Relaxed structures: Sr2CoO2Br2

In Sr2CoO2Br2, one O atom in 10 was replaced by N, P or Cl. All runs used one cell of 35 atoms, in which the atoms and the lattice relaxed.

Sr2CoO2Br2 (I4/mmm), spin-polarized, relaxed in r2SCAN+D3(BJ):
{"group": "I4/mmm", "cell": {"a": 4.053, "c": 16.458}, "sites": [["Br", "4e", 0, 0, 0.177], ["Co", "2a", 0, 0, 0], ["O", "4c", 0, 0.5, 0], ["Sr", "4e", 0, 0, 0.4015]]}

Sr2CoO2Br2 (I4/mmm), spin-polarized, relaxed in rVV10:
{"group": "I4/mmm", "cell": {"a": 4.075, "c": 16.717}, "sites": [["Br", "4e", 0, 0, 0.1785], ["Co", "2a", 0, 0, 0], ["O", "4c", 0, 0.5, 0], ["Sr", "4e", 0, 0, 0.4013]]}

Sr2CoO2Br2 (I4/mmm), spin-polarized, relaxed in HSE06+D3(BJ):
{"group": "I4/mmm", "cell": {"a": 4.057, "c": 15.917}, "sites": [["Br", "4e", 0, 0, 0.1795], ["Co", "2a", 0, 0, 0], ["O", "4c", 0, 0.5, 0], ["Sr", "4e", 0, 0, 0.3994]]}

N substituting for O in Sr2CoO2Br2 (I4/mmm), 1 in 10, spin-polarized, relaxed in r2SCAN+D3(BJ):
{"group": "C2/m", "cell": {"a": 12.659, "b": 16.559, "c": 8.975, "beta": 134.06}, "sites": [["Br", "4g", 0, 0.3222, 0], ["Br", "8j", 0.0991, 0.1768, 0.3999], ["Br", "8j", 0.199, 0.3236, 0.7972], ["Co", "2b", 0, 0.5, 0], ["Co", "4i", 0.0922, 0, 0.4074], ["Co", "4i", 0.2011, 0.5, 0.7972], ["N", "2c", 0, 0, 0.5], ["O", "2d", 0, 0.5, 0.5], ["O", "4i", 0.098, 0.5, 0.8964], ["O", "4i", 0.1035, 0, 0.9053], ["O", "4i", 0.1974, 0, 0.3042], ["O", "4i", 0.1986, 0.5, 0.295], ["Sr", "4g", 0, 0.0974, 0], ["Sr", "8j", 0.1024, 0.4022, 0.4009], ["Sr", "8j", 0.204, 0.0993, 0.8069]]}

N substituting for O in Sr2CoO2Br2 (I4/mmm), 1 in 10, spin-polarized, relaxed in rVV10:
{"group": "C2/m", "cell": {"a": 12.713, "b": 16.812, "c": 9.015, "beta": 133.92}, "sites": [["Br", "4h", 0, 0.1794, 0.5], ["Br", "8j", 0.0991, 0.3221, 0.9001], ["Br", "8j", 0.1986, 0.1783, 0.2967], ["Co", "2c", 0, 0, 0.5], ["Co", "4i", 0.0922, 0.5, 0.907], ["Co", "4i", 0.1979, 0, 0.2945], ["N", "2b", 0, 0.5, 0], ["O", "2a", 0, 0, 0], ["O", "4i", 0.0974, 0, 0.3958], ["O", "4i", 0.1036, 0.5, 0.4059], ["O", "4i", 0.1978, 0.5, 0.8045], ["O", "4i", 0.1991, 0, 0.7963], ["Sr", "4h", 0, 0.4026, 0.5], ["Sr", "8j", 0.1028, 0.0981, 0.9013], ["Sr", "8j", 0.2047, 0.4004, 0.3085]]}

N substituting for O in Sr2CoO2Br2 (I4/mmm), 1 in 10, spin-polarized, relaxed in HSE06+D3(BJ):
{"group": "C2/m", "cell": {"a": 12.608, "b": 16.048, "c": 8.941, "beta": 133.95}, "sites": [["Br", "4g", 0, 0.3198, 0], ["Br", "8j", 0.0984, 0.1794, 0.3998], ["Br", "8j", 0.1989, 0.3212, 0.7973], ["Co", "2b", 0, 0.5, 0], ["Co", "4i", 0.0908, 0, 0.4077], ["Co", "4i", 0.2003, 0.5, 0.7969], ["N", "2c", 0, 0, 0.5], ["O", "2d", 0, 0.5, 0.5], ["O", "4i", 0.0969, 0.5, 0.8956], ["O", "4i", 0.1031, 0, 0.9023], ["O", "4i", 0.1966, 0, 0.3028], ["O", "4i", 0.2014, 0.5, 0.2976], ["Sr", "4g", 0, 0.099, 0], ["Sr", "8j", 0.1039, 0.4004, 0.4025], ["Sr", "8j", 0.205, 0.1016, 0.8083]]}

P substituting for O in Sr2CoO2Br2 (I4/mmm), 1 in 10, spin-polarized, relaxed in r2SCAN+D3(BJ):
{"group": "C2/m", "cell": {"a": 12.946, "b": 16.35, "c": 9.173, "beta": 134.46}, "sites": [["Br", "4g", 0, 0.3201, 0], ["Br", "8j", 0.101, 0.1778, 0.3976], ["Br", "8j", 0.1972, 0.3209, 0.7918], ["Co", "2b", 0, 0.5, 0], ["Co", "4i", 0.104, 0, 0.3978], ["Co", "4i", 0.2011, 0.5, 0.7973], ["O", "2d", 0, 0.5, 0.5], ["O", "4i", 0.101, 0, 0.9137], ["O", "4i", 0.1033, 0.5, 0.9012], ["O", "4i", 0.1888, 0.5, 0.2918], ["O", "4i", 0.2047, 0, 0.3065], ["P", "2c", 0, 0, 0.5], ["Sr", "4g", 0, 0.0992, 0], ["Sr", "8j", 0.1003, 0.4011, 0.3994], ["Sr", "8j", 0.2158, 0.1058, 0.8266]]}

P substituting for O in Sr2CoO2Br2 (I4/mmm), 1 in 10, spin-polarized, relaxed in rVV10:
{"group": "C2/m", "cell": {"a": 13.032, "b": 16.596, "c": 9.23, "beta": 134.51}, "sites": [["Br", "4g", 0, 0.319, 0], ["Br", "8j", 0.1012, 0.1786, 0.3976], ["Br", "8j", 0.1972, 0.3186, 0.7911], ["Co", "2b", 0, 0.5, 0], ["Co", "4i", 0.1057, 0, 0.3987], ["Co", "4i", 0.1989, 0.5, 0.794], ["O", "2d", 0, 0.5, 0.5], ["O", "4i", 0.1009, 0, 0.9147], ["O", "4i", 0.1041, 0.5, 0.9002], ["O", "4i", 0.1883, 0.5, 0.2928], ["O", "4i", 0.2062, 0, 0.3068], ["P", "2c", 0, 0, 0.5], ["Sr", "4g", 0, 0.0994, 0], ["Sr", "8j", 0.0996, 0.4006, 0.399], ["Sr", "8j", 0.2159, 0.106, 0.8284]]}

P substituting for O in Sr2CoO2Br2 (I4/mmm), 1 in 10, spin-polarized, relaxed in HSE06+D3(BJ):
{"group": "C2/m", "cell": {"a": 12.881, "b": 15.924, "c": 9.133, "beta": 134.36}, "sites": [["Br", "4h", 0, 0.182, 0.5], ["Br", "8j", 0.0996, 0.3203, 0.8975], ["Br", "8j", 0.1971, 0.1806, 0.2922], ["Co", "2c", 0, 0, 0.5], ["Co", "4i", 0.1022, 0.5, 0.8967], ["Co", "4i", 0.1996, 0, 0.2963], ["O", "2a", 0, 0, 0], ["O", "4i", 0.1013, 0.5, 0.4116], ["O", "4i", 0.1014, 0, 0.4002], ["O", "4i", 0.1919, 0, 0.7938], ["O", "4i", 0.204, 0.5, 0.8051], ["P", "2b", 0, 0.5, 0], ["Sr", "4h", 0, 0.3998, 0.5], ["Sr", "8j", 0.1023, 0.1003, 0.9011], ["Sr", "8j", 0.2166, 0.3929, 0.3275]]}

Cl substituting for O in Sr2CoO2Br2 (I4/mmm), 1 in 10, spin-polarized, relaxed in r2SCAN+D3(BJ):
{"group": "C2/m", "cell": {"a": 13.058, "b": 16.185, "c": 9.234, "beta": 134.92}, "sites": [["Br", "4h", 0, 0.1815, 0.5], ["Br", "8j", 0.1004, 0.3244, 0.9006], ["Br", "8j", 0.1971, 0.1808, 0.2932], ["Cl", "2b", 0, 0.5, 0], ["Co", "2c", 0, 0, 0.5], ["Co", "4i", 0.1118, 0.5, 0.8908], ["Co", "4i", 0.199, 0, 0.2992], ["O", "2a", 0, 0, 0], ["O", "4i", 0.1004, 0, 0.3991], ["O", "4i", 0.1008, 0.5, 0.4036], ["O", "4i", 0.1945, 0, 0.7951], ["O", "4i", 0.206, 0.5, 0.7972], ["Sr", "4h", 0, 0.4007, 0.5], ["Sr", "8j", 0.0999, 0.0991, 0.9006], ["Sr", "8j", 0.2174, 0.3949, 0.3281]]}

Cl substituting for O in Sr2CoO2Br2 (I4/mmm), 1 in 10, spin-polarized, relaxed in rVV10:
{"group": "C2/m", "cell": {"a": 13.098, "b": 16.443, "c": 9.266, "beta": 134.69}, "sites": [["Br", "4h", 0, 0.183, 0.5], ["Br", "8j", 0.1006, 0.3232, 0.9012], ["Br", "8j", 0.1972, 0.1823, 0.2929], ["Cl", "2b", 0, 0.5, 0], ["Co", "2c", 0, 0, 0.5], ["Co", "4i", 0.1129, 0.5, 0.8919], ["Co", "4i", 0.1993, 0, 0.2991], ["O", "2a", 0, 0, 0], ["O", "4i", 0.0998, 0.5, 0.4026], ["O", "4i", 0.1014, 0, 0.3994], ["O", "4i", 0.1949, 0, 0.7966], ["O", "4i", 0.2062, 0.5, 0.797], ["Sr", "4h", 0, 0.4002, 0.5], ["Sr", "8j", 0.0989, 0.0994, 0.8997], ["Sr", "8j", 0.2175, 0.3949, 0.3284]]}

Cl substituting for O in Sr2CoO2Br2 (I4/mmm), 1 in 10, spin-polarized, relaxed in HSE06+D3(BJ):
{"group": "C2/m", "cell": {"a": 13.049, "b": 15.75, "c": 9.229, "beta": 134.93}, "sites": [["Br", "4g", 0, 0.3167, 0], ["Br", "8j", 0.0997, 0.1779, 0.4002], ["Br", "8j", 0.1968, 0.3181, 0.7934], ["Cl", "2c", 0, 0, 0.5], ["Co", "2b", 0, 0.5, 0], ["Co", "4i", 0.1087, 0, 0.3868], ["Co", "4i", 0.1984, 0.5, 0.7993], ["O", "2d", 0, 0.5, 0.5], ["O", "4i", 0.0987, 0.5, 0.8979], ["O", "4i", 0.1032, 0, 0.9057], ["O", "4i", 0.1946, 0.5, 0.2929], ["O", "4i", 0.2064, 0, 0.2978], ["Sr", "4g", 0, 0.1005, 0], ["Sr", "8j", 0.1014, 0.3994, 0.4017], ["Sr", "8j", 0.2175, 0.1064, 0.8275]]}
